Relaxed structures: Ga3AlPAs3

One point defect at a time was put into Ga3AlPAs3: Ga-on-P antisite; Ga vacancy (next to 3 As and 1 P). The perfect cell has 32 atoms. Its lattice was held, and the atoms relaxed.

Ga3AlPAs3 (P3m1), relaxed in LDA (GPAW):
{"group": "P3m1", "cell": {"a": 3.935, "c": 12.969}, "sites": [["Al", "1b", "1/3", "2/3", 0.499], ["As", "1b", "1/3", "2/3", 0.3105], ["As", "1b", "1/3", "2/3", 0.8162], ["As", "1c", "2/3", "1/3", 0.563], ["Ga", "1b", "1/3", "2/3", 0.0048], ["Ga", "1c", "2/3", "1/3", 0.2448], ["Ga", "1c", "2/3", "1/3", 0.7513], ["P", "1c", "2/3", "1/3", 0.0624]]}

A neutral Ga-on-P antisite in Ga3AlPAs3 (P3m1), 32-atom cell, relaxed in r2SCAN (our DFT code):
{"group": "P3m1", "cell": {"a": 7.918, "c": 13.054}, "sites": [["Al", "1c", "2/3", "1/3", 0.5038], ["Al", "3d", 0.1659, 0.3318, 0.4991], ["As", "1b", "1/3", "2/3", 0.4362], ["As", "1c", "2/3", "1/3", 0.1825], ["As", "1c", "2/3", "1/3", 0.6921], ["As", "3d", 0.1646, 0.3293, 0.1861], ["As", "3d", 0.1658, 0.3315, 0.6864], ["As", "3d", 0.3359, 0.168, 0.4372], ["Ga", "1b", "1/3", "2/3", 0.2481], ["Ga", "1b", "1/3", "2/3", 0.7511], ["Ga", "1b", "1/3", "2/3", 0.9333], ["Ga", "1c", "2/3", "1/3", 0.9939], ["Ga", "3d", 0.1625, 0.325, 0.9996], ["Ga", "3d", 0.3309, 0.1654, 0.7545], ["Ga", "3d", 0.3362, 0.1681, 0.2506], ["P", "3d", 0.3326, 0.1663, 0.9368]]}

A neutral Ga-on-P antisite in Ga3AlPAs3 (P3m1), 32-atom cell, relaxed in PBEsol (our DFT code):
{"group": "P3m1", "cell": {"a": 7.906, "c": 13.028}, "sites": [["Al", "1c", "2/3", "1/3", 0.5045], ["Al", "3d", 0.1658, 0.3316, 0.499], ["As", "1b", "1/3", "2/3", 0.4358], ["As", "1c", "2/3", "1/3", 0.1819], ["As", "1c", "2/3", "1/3", 0.693], ["As", "3d", 0.1644, 0.3289, 0.1858], ["As", "3d", 0.1658, 0.3316, 0.6867], ["As", "3d", 0.3364, 0.1682, 0.437], ["Ga", "1b", "1/3", "2/3", 0.2476], ["Ga", "1b", "1/3", "2/3", 0.7516], ["Ga", "1b", "1/3", "2/3", 0.934], ["Ga", "1c", "2/3", "1/3", 0.9933], ["Ga", "3d", 0.1625, 0.325, 0.9992], ["Ga", "3d", 0.3306, 0.1653, 0.7549], ["Ga", "3d", 0.3367, 0.1683, 0.2504], ["P", "3d", 0.3324, 0.1662, 0.937]]}

A neutral Ga-on-P antisite in Ga3AlPAs3 (P3m1), 32-atom cell, relaxed in LDA (GPAW):
{"group": "P3m1", "cell": {"a": 7.871, "c": 12.969}, "sites": [["Al", "1b", "1/3", "2/3", 0.5042], ["Al", "3d", 0.335, 0.1675, 0.4989], ["As", "1a", 0, 0, 0.4364], ["As", "1b", "1/3", "2/3", 0.1821], ["As", "1b", "1/3", "2/3", 0.6922], ["As", "3d", 0.003, 0.5015, 0.4375], ["As", "3d", 0.3349, 0.1674, 0.6861], ["As", "3d", 0.3375, 0.1688, 0.1861], ["Ga", "1a", 0, 0, 0.2482], ["Ga", "1a", 0, 0, 0.7517], ["Ga", "1a", 0, 0, 0.9337], ["Ga", "1b", "1/3", "2/3", 0.9936], ["Ga", "3d", 0.0033, 0.5017, 0.2507], ["Ga", "3d", 0.34, 0.17, 0.9995], ["Ga", "3d", 0.5013, 0.0027, 0.7542], ["P", "3d", 0.5005, 0.0009, 0.9369]]}

A neutral Ga vacancy (next to 3 As and 1 P) in Ga3AlPAs3 (P3m1), 32-atom cell, spin-polarized, relaxed in r2SCAN (our DFT code):
{"group": "P3m1", "cell": {"a": 7.918, "c": 13.054}, "sites": [["Al", "1c", "2/3", "1/3", 0.501], ["Al", "3d", 0.1664, 0.3328, 0.5045], ["As", "1b", "1/3", "2/3", 0.4372], ["As", "1c", "2/3", "1/3", 0.1828], ["As", "1c", "2/3", "1/3", 0.6898], ["As", "3d", 0.167, 0.3341, 0.1827], ["As", "3d", 0.1739, 0.3479, 0.6928], ["As", "3d", 0.3328, 0.1664, 0.437], ["Ga", "1b", "1/3", "2/3", 0.2495], ["Ga", "1c", "2/3", "1/3", 0.9936], ["Ga", "3d", 0.1671, 0.3342, 0.9921], ["Ga", "3d", 0.3306, 0.1653, 0.754], ["Ga", "3d", 0.3335, 0.1668, 0.2486], ["P", "1b", "1/3", "2/3", 0.9382], ["P", "3d", 0.3335, 0.1667, 0.9363]]}

A neutral Ga vacancy (next to 3 As and 1 P) in Ga3AlPAs3 (P3m1), 32-atom cell, spin-polarized, relaxed in PBEsol (our DFT code):
{"group": "P3m1", "cell": {"a": 7.906, "c": 13.028}, "sites": [["Al", "1b", "1/3", "2/3", 0.502], ["Al", "3d", 0.3327, 0.1663, 0.5072], ["As", "1a", 0, 0, 0.4369], ["As", "1b", "1/3", "2/3", 0.1824], ["As", "1b", "1/3", "2/3", 0.6908], ["As", "3d", 0.3059, 0.1529, 0.6962], ["As", "3d", 0.3323, 0.1662, 0.1816], ["As", "3d", 0.5008, 0.0015, 0.4377], ["Ga", "1a", 0, 0, 0.2494], ["Ga", "1b", "1/3", "2/3", 0.9921], ["Ga", "3d", 0.3284, 0.1642, 0.9903], ["Ga", "3d", 0.5001, 0.0003, 0.249], ["Ga", "3d", 0.5027, 0.0054, 0.7531], ["P", "1a", 0, 0, 0.929], ["P", "3d", 0.5002, 0.0004, 0.9361]]}

A neutral Ga vacancy (next to 3 As and 1 P) in Ga3AlPAs3 (P3m1), 32-atom cell, spin-polarized, relaxed in LDA (GPAW) (doubtful):
{"group": "P3m1", "cell": {"a": 7.871, "c": 12.969}, "sites": [["Al", "1c", "2/3", "1/3", 0.502], ["Al", "3d", 0.1672, 0.3344, 0.5076], ["As", "1b", "1/3", "2/3", 0.4377], ["As", "1c", "2/3", "1/3", 0.1828], ["As", "1c", "2/3", "1/3", 0.6908], ["As", "3d", 0.1673, 0.3346, 0.1818], ["As", "3d", 0.1828, 0.3656, 0.6967], ["As", "3d", 0.3313, 0.1656, 0.4388], ["Ga", "1b", "1/3", "2/3", 0.2499], ["Ga", "1c", "2/3", "1/3", 0.9918], ["Ga", "3d", 0.1709, 0.3418, 0.99], ["Ga", "3d", 0.3269, 0.1635, 0.7522], ["Ga", "3d", 0.3326, 0.1663, 0.2493], ["P", "1b", "1/3", "2/3", 0.9227], ["P", "3d", 0.3323, 0.1661, 0.9363]]}
